Relaxed structures: Ti3CN2

One point defect at a time was put into Ti3CN2: C vacancy; N vacancy. The perfect cell has 24 atoms. Its lattice was held, and the atoms relaxed.

A neutral C vacancy in Ti3CN2 (P-3m1), 24-atom cell, relaxed in PBE (Quantum ESPRESSO):
{"group": "P-3m1", "cell": {"a": 6.047, "c": 7.408}, "sites": [["C", "3f", 0, 0.5, 0.5], ["N", "2d", "1/3", "2/3", 0.1666], ["N", "6i", 0.1658, 0.3316, 0.8363], ["Ti", "1a", 0, 0, 0], ["Ti", "2d", "1/3", "2/3", 0.6611], ["Ti", "3e", 0, 0.5, 0], ["Ti", "6i", 0.1719, 0.3438, 0.3275]]}

A neutral N vacancy in Ti3CN2 (P-3m1), 24-atom cell, relaxed in PBE (Quantum ESPRESSO):
{"group": "P3m1", "cell": {"a": 6.047, "c": 7.408}, "sites": [["C", "1a", 0, 0, 0.4986], ["C", "3d", 0.0018, 0.5009, 0.4988], ["N", "1c", "2/3", "1/3", 0.837], ["N", "3d", 0.1677, 0.3353, 0.8391], ["N", "3d", 0.3326, 0.1663, 0.1633], ["Ti", "1a", 0, 0, 0.0055], ["Ti", "1b", "1/3", "2/3", 0.6598], ["Ti", "1c", "2/3", "1/3", 0.3331], ["Ti", "3d", 0.1615, 0.323, 0.3384], ["Ti", "3d", 0.3341, 0.1671, 0.6671], ["Ti", "3d", 0.5056, 0.0112, 0.9944]]}
